Relaxed structures: InN

In InN, one In atom in 16 was replaced by Mg, Te or Hg. All runs used one cell of 32 atoms, in which the atoms and the lattice relaxed.

InN (Fm-3m), relaxed in vdW-DF2 (VASP):
{"group": "Fm-3m", "cell": {"a": 4.83}, "sites": [["In", "4a", 0, 0, 0], ["N", "4b", 0, 0, 0.5]]}

Mg substituting for In in InN (Fm-3m), 1 in 16, relaxed in r2SCAN (VASP):
{"group": "Im-3m", "cell": {"a": 9.292}, "sites": [["In", "6b", 0, 0, 0.5], ["In", "24h", 0, 0.2482, 0.2482], ["Mg", "2a", 0, 0, 0], ["N", "8c", 0.25, 0.25, 0.25], ["N", "12d", 0, 0.25, 0.5], ["N", "12e", 0, 0, 0.2501]]}

Mg substituting for In in InN (Fm-3m), 1 in 16, relaxed in PBEsol (Quantum ESPRESSO):
{"group": "Im-3m", "cell": {"a": 9.249}, "sites": [["In", "6b", 0, 0, 0.5], ["In", "24h", 0, 0.2483, 0.2483], ["Mg", "2a", 0, 0, 0], ["N", "8c", 0.25, 0.25, 0.25], ["N", "12d", 0, 0.25, 0.5], ["N", "12e", 0, 0, 0.2507]]}

Mg substituting for In in InN (Fm-3m), 1 in 16, relaxed in vdW-DF2 (VASP):
{"group": "Im-3m", "cell": {"a": 9.615}, "sites": [["In", "6b", 0, 0, 0.5], ["In", "24h", 0, 0.2481, 0.2481], ["Mg", "2a", 0, 0, 0], ["N", "8c", 0.25, 0.25, 0.25], ["N", "12d", 0, 0.25, 0.5], ["N", "12e", 0, 0, 0.2488]]}

Te substituting for In in InN (Fm-3m), 1 in 16, relaxed in r2SCAN (VASP):
{"group": "Im-3m", "cell": {"a": 9.394}, "sites": [["In", "6b", 0, 0, 0.5], ["In", "24h", 0, 0.2516, 0.2516], ["N", "8c", 0.25, 0.25, 0.25], ["N", "12d", 0, 0.25, 0.5], ["N", "12e", 0, 0, 0.2492], ["Te", "2a", 0, 0, 0]]}

Te substituting for In in InN (Fm-3m), 1 in 16, relaxed in PBEsol (Quantum ESPRESSO):
{"group": "Im-3m", "cell": {"a": 9.353}, "sites": [["In", "6b", 0, 0, 0.5], ["In", "24h", 0, 0.2517, 0.2517], ["N", "8c", 0.25, 0.25, 0.25], ["N", "12d", 0, 0.25, 0.5], ["N", "12e", 0, 0, 0.2503], ["Te", "2a", 0, 0, 0]]}

Te substituting for In in InN (Fm-3m), 1 in 16, relaxed in vdW-DF2 (VASP):
{"group": "Im-3m", "cell": {"a": 9.734}, "sites": [["In", "6b", 0, 0, 0.5], ["In", "24h", 0, 0.2515, 0.2515], ["N", "8c", 0.25, 0.25, 0.25], ["N", "12d", 0, 0.25, 0.5], ["N", "12e", 0, 0, 0.2482], ["Te", "2a", 0, 0, 0]]}

Hg substituting for In in InN (Fm-3m), 1 in 16, relaxed in r2SCAN (VASP):
{"group": "Im-3m", "cell": {"a": 9.352}, "sites": [["Hg", "2a", 0, 0, 0], ["In", "6b", 0, 0, 0.5], ["In", "24h", 0, 0.25, 0.25], ["N", "8c", 0.25, 0.25, 0.25], ["N", "12d", 0, 0.25, 0.5], ["N", "12e", 0, 0, 0.26]]}

Hg substituting for In in InN (Fm-3m), 1 in 16, relaxed in PBEsol (Quantum ESPRESSO):
{"group": "Im-3m", "cell": {"a": 9.305}, "sites": [["Hg", "2a", 0, 0, 0], ["In", "6b", 0, 0, 0.5], ["In", "24h", 0, 0.25, 0.25], ["N", "8c", 0.25, 0.25, 0.25], ["N", "12d", 0, 0.25, 0.5], ["N", "12e", 0, 0, 0.2595]]}

Hg substituting for In in InN (Fm-3m), 1 in 16, relaxed in vdW-DF2 (VASP):
{"group": "Im-3m", "cell": {"a": 9.698}, "sites": [["Hg", "2a", 0, 0, 0], ["In", "6b", 0, 0, 0.5], ["In", "24h", 0, 0.2502, 0.2502], ["N", "8c", 0.25, 0.25, 0.25], ["N", "12d", 0, 0.25, 0.5], ["N", "12e", 0, 0, 0.262]]}
